Computed properties of HfMoCN (Pmm2)

This crystal was built from WMoCN (Pmm2; itself made from WN by substitution) by replacing W by Hf.

Structure relaxed by PBEsol in the program VASP. Relaxed separately: the machine-learned potential PET-OMat-S.

Computing times, on virtual CPUs of a shared server
Method | k-points | One run
PBEsol (VASP) | 13×13×7 | 60 s on 1 CPU
LAK (VASP) | 13×13×7 | 3.1 min on 1 CPU
PET-OMat-S | n/a | under 1 s on 1 CPU
One run is the wall time to compute the 4-atom cell from scratch, at fixed geometry with those k-points, plus any analysis of its bands, orbitals and charges, which differs between methods.

The density of states is a broadened average over interpolated bands, and can be 20% or more from the value at the Fermi level itself. The formation energy's elemental references include diamond-cubic C. The Fermi velocity is from interpolated bands, which at times puts it 10 to 20% too low.

Property | Method and value
Formation energy (eV/atom) | PBEsol gives −0.613, PET-OMat-S gives −0.553
Volume per atom (Å³) | PBEsol gives 11.04, PET-OMat-S gives 11.29
Bulk modulus (GPa) | PET-OMat-S gives 275
Density of states at E_F (states/eV per atom) | PBEsol gives 0.62
Highest phonon at Γ (cm⁻¹) | PBEsol gives 665, PET-OMat-S gives 612
Mean Fermi velocity (10⁵ m/s) | PBEsol gives 2.9

It has no band gap in PBEsol, and the states at the Fermi level are mainly Mo d and Hf d.

At 0 K, PBEsol finds no imaginary vibration at the zone centre.

Orthorhombic, Pmm2 (No. 25), with a = 2.842 Å, b = 3.002 Å, c = 5.177 Å
C 1a (0, 0, 0.812)
N 1b (0, 1/2, 0.345)
Mo 1c (1/2, 0, 0.508)
Hf 1d (1/2, 1/2, 0.001)